Trigonal GdOH from first principles

This crystal was modelled from AcOH (R-3m; itself a constructed crystal) by replacing Ac by Gd.

PBEsol: plane-wave DFT (VASP), gave the structure
HSE06: hybrid DFT (VASP), at the PBEsol geometry

Computing times, on virtual CPUs of a shared Intel Xeon server
Method | k-points | One run
PBEsol (VASP) | 7×7×7 | 2.7 min on 2 CPUs
r2SCAN (VASP) | 7×7×7 | 8.6 min on 4 CPUs
r2SCAN+SOC (VASP) | 7×7×7 | 20 min on 6 CPUs
HSE06 (VASP) | 4×4×4 | 7.7 min on 16 CPUs
RS-DDH (VASP) | 4×4×4 | 7.2 min on 16 CPUs
One run is the wall time to compute the 6-atom cell from scratch, at fixed geometry with those k-points, plus any analysis of its bands, orbitals and charges, which differs between methods. One run of RS-DDH (VASP) leaves out the run for its permittivity.

PBEsol: Without U the 4f levels lie too near the Fermi level. HSE06: An open 4f shell can settle in one of several states. Bulk GdOH was computed with parallel spins. At its relaxed geometry under PBEsol, one antiparallel start ends within 15 meV per magnetic atom, so the true order is left open.

data_GdOH
_symmetry_space_group_name_H-M 'R-3m'
_symmetry_Int_Tables_number 166
_cell_length_a 3.795
_cell_length_b 3.795
_cell_length_c 18.684
_cell_angle_alpha 90
_cell_angle_beta 90
_cell_angle_gamma 120
loop_
_atom_site_label
_atom_site_fract_x
_atom_site_fract_y
_atom_site_fract_z
H1 0 0 0.3689
O1 0 0 0.1191
Gd1 0 0 0.2441

At 0 K, PBEsol finds no imaginary vibration at the zone centre.

Property | PBEsol | HSE06
Band gap (eV) | 1.88 | 3.63
Formation energy (eV/atom) | −2.306 | n/a
Spin moment per atom (μB) | 2.33 | 2.33
Volume per atom (Å³) | 12.95 | n/a

In PBEsol the valence edge is mainly O p, H s and Gd f; the conduction edge is mainly Gd f. GAM in the program VASP disagrees on the volume per atom, giving 14.02 Å³.

A sample of this composition has been made, with a cell that fits Fm-3m (quoted by Zapp et al., 2021).